Tetragonal CaPbMo2O8 from first principles

The starting structure is that of CaMoO4 (I4_1/a), with half of the Ca replaced by Pb in one ordered arrangement.

r2SCAN: meta-GGA DFT (our DFT code), gave the structure
PBEsol: plane-wave DFT (our DFT code), relaxed for itself
CHGNet 0.3.0: machine-learned potential, relaxed for itself

Computing times, on virtual CPUs of a shared Intel Xeon (Granite Rapids) server
Method | k-points | One run
r2SCAN (our DFT code) | 5×5×5 | 40 s on 1 CPU
r2SCAN (VASP) | 5×5×5 | not given
PBEsol (our DFT code) | 5×5×5 | 32 s on 1 CPU
SCAN (VASP) | 5×5×5 | not given
HSE06@PBE (GPAW) | 3×3×3 | not given
CHGNet 0.3.0 | n/a | under 1 s on 1 CPU
One run is the wall time to compute the 12-atom cell from scratch, at fixed geometry with those k-points, plus any analysis of its bands, orbitals and charges, which differs between methods.

Tetragonal, I-4 (No. 82), with a = 5.348 Å, c = 11.741 Å
O 8g (0.153, 0.764, 0.0805), 8g (0.365, 0.240, 0.1650)
Ca 2b (0, 0, 1/2)
Mo 2a (0, 0, 0), 2d (1/2, 0, 1/4)
Pb 2c (0, 1/2, 1/4)

Ca has 8 O at 2.49 to 2.52 Å; Mo has 4 O at 1.78 Å; Pb has 8 O at 2.57 to 2.60 Å.

At 0 K, PBEsol finds no imaginary vibration at the zone centre.

Property | Method and value
Formation energy (eV/atom) | r2SCAN gives −2.356, PBEsol gives −2.211
Bulk modulus (GPa) | PBEsol gives 77, CHGNet 0.3.0 gives 67
Shear modulus (GPa) | PBEsol gives 31, CHGNet 0.3.0 gives 17